Relaxed structures: ZrTiS4

In ZrTiS4, one S atom in 16 (next to 3 Zr) was replaced by P, As or Br. All runs used one cell of 24 atoms, in which the atoms and the lattice relaxed.

P substituting for S (next to 3 Zr) in ZrTiS4 (P-3m1), 1 in 16, spin-polarized, relaxed in PBE+D3(BJ) (GPAW):
{"group": "P3m1", "cell": {"a": 6.99, "c": 11.063}, "sites": [["P", "1a", 0, 0, 0.3527], ["S", "1a", 0, 0, 0.8765], ["S", "1c", "2/3", "1/3", 0.124], ["S", "1c", "2/3", "1/3", 0.6373], ["S", "3d", 0.0008, 0.5004, 0.3609], ["S", "3d", 0.003, 0.5015, 0.8782], ["S", "3d", 0.1643, 0.3286, 0.1265], ["S", "3d", 0.1673, 0.3346, 0.6372], ["Ti", "1b", "1/3", "2/3", 0.0059], ["Ti", "3d", 0.334, 0.167, 0.9999], ["Zr", "1b", "1/3", "2/3", 0.4977], ["Zr", "3d", 0.3316, 0.1658, 0.4992]]}

As substituting for S (next to 3 Zr) in ZrTiS4 (P-3m1), 1 in 16, spin-polarized, relaxed in PBE+D3(BJ) (GPAW):
{"group": "P3m1", "cell": {"a": 6.994, "c": 11.106}, "sites": [["As", "1a", 0, 0, 0.3415], ["S", "1a", 0, 0, 0.8763], ["S", "1c", "2/3", "1/3", 0.123], ["S", "1c", "2/3", "1/3", 0.6389], ["S", "3d", 0.0043, 0.5022, 0.8786], ["S", "3d", 0.1635, 0.327, 0.1258], ["S", "3d", 0.1674, 0.3347, 0.6373], ["S", "3d", 0.5001, 0.0001, 0.3625], ["Ti", "1b", "1/3", "2/3", 0.0079], ["Ti", "3d", 0.3349, 0.1675, 0.9986], ["Zr", "1b", "1/3", "2/3", 0.4976], ["Zr", "3d", 0.3344, 0.1672, 0.5021]]}

Br substituting for S (next to 3 Zr) in ZrTiS4 (P-3m1), 1 in 16, relaxed in PBE+D3(BJ) (GPAW):
{"group": "P3m1", "cell": {"a": 6.995, "c": 11.379}, "sites": [["Br", "1a", 0, 0, 0.3487], ["S", "1a", 0, 0, 0.8772], ["S", "1c", "2/3", "1/3", 0.119], ["S", "1c", "2/3", "1/3", 0.642], ["S", "3d", 0.1656, 0.3311, 0.6369], ["S", "3d", 0.168, 0.3359, 0.1179], ["S", "3d", 0.5006, 0.0011, 0.8762], ["S", "3d", 0.5013, 0.0025, 0.3696], ["Ti", "1b", "1/3", "2/3", 0.9939], ["Ti", "3d", 0.3328, 0.1664, 0.9981], ["Zr", "1b", "1/3", "2/3", 0.5027], ["Zr", "3d", 0.3415, 0.1708, 0.507]]}
